Relaxed structures: Ga2PSb

In Ga2PSb, every Ga atom was replaced by Al or In. Each began in the structure of Ga2PSb, and the atoms and the lattice relaxed within its symmetry.

Ga2PSb (C2/m), relaxed in BEEF-vdW (VASP):
{"group": "C2/m", "cell": {"a": 6.428, "b": 3.762, "c": 7.352, "beta": 107.87}, "sites": [["Ga", "4i", 0.234, 0, 0.1979], ["P", "2b", 0, 0.5, 0], ["Sb", "2c", 0, 0, 0.5]]}

Al2PSb (started in R-3m), relaxed in BEEF-vdW (VASP):
{"group": "C2/m", "cell": {"a": 6.426, "b": 3.709, "c": 7.017, "beta": 107.89}, "sites": [["Al", "4i", 0.2355, 0, 0.2059], ["P", "2b", 0, 0.5, 0], ["Sb", "2c", 0, 0, 0.5]]}

In2PSb (C2/m), relaxed in BEEF-vdW (VASP):
{"group": "C2/m", "cell": {"a": 6.992, "b": 4.022, "c": 7.67, "beta": 107.77}, "sites": [["In", "4i", 0.2367, 0, 0.2101], ["P", "2b", 0, 0.5, 0], ["Sb", "2c", 0, 0, 0.5]]}

Al2PSb (C2/m), held on the lattice of Ga2PSb, relaxed in PBEsol (VASP):
{"group": "C2/m", "cell": {"a": 6.336, "b": 3.68, "c": 7.109, "beta": 108.1}, "sites": [["Al", "4i", 0.2368, 0, 0.2061], ["P", "2b", 0, 0.5, 0], ["Sb", "2c", 0, 0, 0.5]]}

Al2PSb (C2/m), held on the lattice of Ga2PSb, relaxed in BEEF-vdW (VASP):
{"group": "C2/m", "cell": {"a": 6.429, "b": 3.762, "c": 7.353, "beta": 107.88}, "sites": [["Al", "4i", 0.236, 0, 0.2017], ["P", "2b", 0, 0.5, 0], ["Sb", "2c", 0, 0, 0.5]]}
